Relaxed structures: Ti8C2N3

Biaxial strain was applied to Ti8C2N3 in the (001) plane. Positive strain is tensile. Indices refer to the conventional cell of the ordered crystal (C2/m). The atoms and the rest of the lattice relaxed, so that the only stress is the imposed one.

Ti8C2N3 (C2/m), relaxed in PBEsol (Quantum ESPRESSO):
{"group": "C2/m", "cell": {"a": 10.406, "b": 6.002, "c": 5.135, "beta": 109.94}, "sites": [["C", "4i", 0.248, 0.5, 0.488], ["N", "2a", 0, 0, 0], ["N", "4h", 0, 0.2505, 0.5], ["Ti", "4i", 0.1179, 0, 0.7428], ["Ti", "4i", 0.1229, 0.5, 0.7298], ["Ti", "8j", 0.1242, 0.2409, 0.2608]]}

Ti8C2N3 (C2/m), -0.75% biaxial strain in the (001) plane, relaxed in r2SCAN (VASP):
{"group": "C2/m", "cell": {"a": 10.417, "b": 6.005, "c": 5.193, "beta": 109.66}, "sites": [["C", "4i", 0.2482, 0.5, 0.4894], ["N", "2a", 0, 0, 0], ["N", "4h", 0, 0.2502, 0.5], ["Ti", "4i", 0.1188, 0, 0.7433], ["Ti", "4i", 0.1229, 0.5, 0.7298], ["Ti", "8j", 0.1246, 0.2418, 0.2596]]}

Ti8C2N3 (C2/m), -0.75% biaxial strain in the (001) plane, relaxed in PBEsol (Quantum ESPRESSO):
{"group": "C2/m", "cell": {"a": 10.327, "b": 5.957, "c": 5.15, "beta": 109.65}, "sites": [["C", "4i", 0.2482, 0.5, 0.4892], ["N", "2a", 0, 0, 0], ["N", "4h", 0, 0.2505, 0.5], ["Ti", "4i", 0.1181, 0, 0.7424], ["Ti", "4i", 0.1229, 0.5, 0.7305], ["Ti", "8j", 0.1243, 0.2416, 0.26]]}

Ti8C2N3 (C2/m), +0.75% biaxial strain in the (001) plane, relaxed in r2SCAN (VASP):
{"group": "C2/m", "cell": {"a": 10.574, "b": 6.095, "c": 5.165, "beta": 110.24}, "sites": [["C", "4i", 0.2477, 0.5, 0.4869], ["N", "2a", 0, 0, 0], ["N", "4h", 0, 0.2502, 0.5], ["Ti", "4i", 0.1183, 0, 0.744], ["Ti", "4i", 0.123, 0.5, 0.7283], ["Ti", "8j", 0.1243, 0.2403, 0.2614]]}

Ti8C2N3 (C2/m), +0.75% biaxial strain in the (001) plane, relaxed in PBEsol (Quantum ESPRESSO):
{"group": "C2/m", "cell": {"a": 10.484, "b": 6.047, "c": 5.119, "beta": 110.22}, "sites": [["C", "4i", 0.2477, 0.5, 0.4867], ["N", "2a", 0, 0, 0], ["N", "4h", 0, 0.2506, 0.5], ["Ti", "4i", 0.1176, 0, 0.7431], ["Ti", "4i", 0.1229, 0.5, 0.729], ["Ti", "8j", 0.124, 0.2402, 0.2617]]}

Ti8C2N3 (C2/m), +1.5% biaxial strain in the (001) plane, relaxed in r2SCAN (VASP):
{"group": "C2/m", "cell": {"a": 10.653, "b": 6.141, "c": 5.15, "beta": 110.51}, "sites": [["C", "4i", 0.2475, 0.5, 0.4855], ["N", "2a", 0, 0, 0], ["N", "4h", 0, 0.2502, 0.5], ["Ti", "4i", 0.118, 0, 0.7443], ["Ti", "4i", 0.123, 0.5, 0.7275], ["Ti", "8j", 0.1242, 0.2395, 0.2623]]}

Ti8C2N3 (C2/m), +1.5% biaxial strain in the (001) plane, relaxed in PBEsol (Quantum ESPRESSO):
{"group": "C2/m", "cell": {"a": 10.562, "b": 6.092, "c": 5.103, "beta": 110.51}, "sites": [["C", "4i", 0.2475, 0.5, 0.4854], ["N", "2a", 0, 0, 0], ["N", "4h", 0, 0.2506, 0.5], ["Ti", "4i", 0.1173, 0, 0.7433], ["Ti", "4i", 0.1229, 0.5, 0.7281], ["Ti", "8j", 0.1239, 0.2394, 0.2626]]}

Ti8C2N3 (C2/m), +1.5% biaxial strain in the (001) plane, other dimensions held, relaxed in r2SCAN (VASP):
{"group": "C2/m", "cell": {"a": 10.653, "b": 6.141, "c": 5.188, "beta": 110.21}, "sites": [["C", "4i", 0.2476, 0.5, 0.4859], ["N", "2a", 0, 0, 0], ["N", "4h", 0, 0.25, 0.5], ["Ti", "4i", 0.1176, 0, 0.7432], ["Ti", "4i", 0.1226, 0.5, 0.7256], ["Ti", "8j", 0.1245, 0.2394, 0.2626]]}

Ti8C2N3 (C2/m), +1.5% biaxial strain in the (001) plane, other dimensions held, relaxed in PBEsol (Quantum ESPRESSO):
{"group": "C2/m", "cell": {"a": 10.562, "b": 6.092, "c": 5.144, "beta": 110.21}, "sites": [["C", "4i", 0.2476, 0.5, 0.4856], ["N", "2a", 0, 0, 0], ["N", "4h", 0, 0.2504, 0.5], ["Ti", "4i", 0.1169, 0, 0.7423], ["Ti", "4i", 0.1225, 0.5, 0.7261], ["Ti", "8j", 0.1242, 0.2392, 0.2629]]}
